Relaxed structures: AlInO3

One point defect at a time was put into AlInO3: O vacancy; Al vacancy. The perfect cell has 40 atoms. Its lattice was held, and the atoms relaxed.

A neutral O vacancy in AlInO3 (R3c), 40-atom cell, relaxed in LDA:
39
Lattice="-5.0998 -2.9444 -4.3969 0 5.8888 -4.3969 5.0998 -2.9444 -4.3969" pbc="T T T"
Al 0.001 0.013 -11.184
O 0.54 -1.483 -10.049
O -1.509 0.261 -10.026
O 0.978 1.156 -10.026
Al 0.08 -2.997 -9.108
Al 2.491 1.45 -9.025
Al -2.505 1.475 -9.043
In -0.175 -0.291 -8.094
O -0.53 -4.279 -7.786
O 1.489 -2.678 -7.799
O -3.079 0.033 -7.775
O 1.995 0.055 -7.784
O -1.044 1.717 -7.812
O 4.046 1.767 -7.816
O -3.52 2.649 -7.813
O 1.57 2.655 -7.814
Al 0.006 2.914 -6.852
Al 2.555 -1.441 -6.836
Al -2.624 -1.437 -6.741
In 0.048 -2.956 -6.079
In -2.538 1.508 -6.129
In 2.539 1.487 -6.141
O -1.97 -2.851 -5.618
O 3.061 -2.881 -5.603
O -4.047 -1.288 -5.568
O 1.06 -1.205 -5.567
O 0.526 1.53 -5.584
O -1.494 3.22 -5.602
O 0.999 4.113 -5.595
O -1.621 -0.278 -5.532
O 3.534 -0.249 -5.543
Al 0.008 0.027 -4.615
In 2.558 -1.471 -3.897
In 0.001 2.987 -3.92
In -2.529 -1.475 -3.833
O -0.506 -1.412 -3.383
O 1.543 0.275 -3.379
O -0.944 1.2 -3.364
In -0.027 -0.047 -1.695

A neutral Al vacancy in AlInO3 (R3c), 40-atom cell, spin-polarized, relaxed in LDA:
{"group": "R3", "cell": {"a": 10.2, "c": 13.191}, "sites": [["Al", "3a", 0, 0, 0.8524], ["Al", "9b", 0.1674, 0.8322, 0.6829], ["Al", "9b", 0.1675, 0.8294, 0.1845], ["In", "3a", 0, 0, 0.1525], ["In", "3a", 0, 0, 0.6306], ["In", "9b", 0.1661, 0.3347, 0.4609], ["In", "9b", 0.1692, 0.8304, 0.964], ["O", "9b", 0.0026, 0.8067, 0.0915], ["O", "9b", 0.0044, 0.306, 0.0867], ["O", "9b", 0.0069, 0.7006, 0.5927], ["O", "9b", 0.0079, 0.1988, 0.5877], ["O", "9b", 0.0298, 0.8682, 0.7565], ["O", "9b", 0.0313, 0.1767, 0.2506], ["O", "9b", 0.173, 0.0321, 0.9219], ["O", "9b", 0.1791, 0.7033, 0.0913]]}
